Crystal record: Ca4PdCuZn2 (P-6m2)

Ca4PdCuZn2 was built from Ba4PdCuZn2 (P-6m2) by replacing Ba by Ca.

rVV10: plane-wave DFT, gave the structure
HSE06+D3(BJ): hybrid DFT, relaxed for itself
r2SCAN+D3(BJ): meta-GGA DFT, relaxed for itself
HSE03: hybrid DFT, at the rVV10 geometry

Computing times, on virtual CPUs of a shared AMD EPYC server
Method | k-points | One run
rVV10 | 9×9×2 | 50 s on 1 CPU
r2SCAN+D3(BJ) | 9×9×2 | 50 s on 1 CPU
HSE03 | 7×7×2 | 61 s on 4 CPUs
HSE06+D3(BJ) | 7×7×2 | 69 s on 4 CPUs
One run is the wall time to compute the 8-atom cell from scratch, at fixed geometry with those k-points, plus any analysis of its bands, orbitals and charges, which differs between methods.

HSE06+D3(BJ): In tests on layered crystals, this functional made a layer's own lattice about 1% too small, and put the layers about 3% too close. HSE06+D3(BJ) tends to make a metal's bands too wide and its moments too large, so a GGA is often nearer to measurement. HSE03 tends to make a metal's bands too wide and its moments too large, so a GGA is often nearer to measurement. HSE03 is the screened hybrid HSE with about the range that was first printed for it, which is shorter than HSE06's. The density of states is a broadened average over interpolated bands, and can be 20% or more from the value at the Fermi level itself. The geometry comes from the rVV10 functional, which tends to make lattice constants too large, by up to about 3%.

The crystal is hexagonal, P-6m2 (No. 187), with a = 4.382 Å, c = 13.485 Å. Its sites are Cu 1d (1/3, 2/3, 1/2); Zn 1e (2/3, 1/3, 0), 1b (0, 0, 1/2); Pd 1c (1/3, 2/3, 0); Ca 2i (2/3, 1/3, 0.3664), 2g (0, 0, 0.1364).

Property | rVV10 | HSE06+D3(BJ) | r2SCAN+D3(BJ) | HSE03
Formation energy (eV/atom) | −0.316 | −0.222 | −0.274 | n/a
Volume per atom (Å³) | 28.03 | 26.60 | 27.56 | n/a
Bulk modulus (GPa) | 30 | n/a | 32 | n/a
Density of states at E_F (states/eV per atom) | 0.70 | 0.53 | 0.66 | 0.58
Shear modulus (GPa) | 12 | n/a | 13 | n/a
Highest phonon at Γ (cm⁻¹) | 208 | n/a | 229 | n/a

It has no band gap in rVV10. It has none in HSE03 or HSE06+D3(BJ) either.

At 0 K, rVV10 finds no imaginary vibration at the zone centre.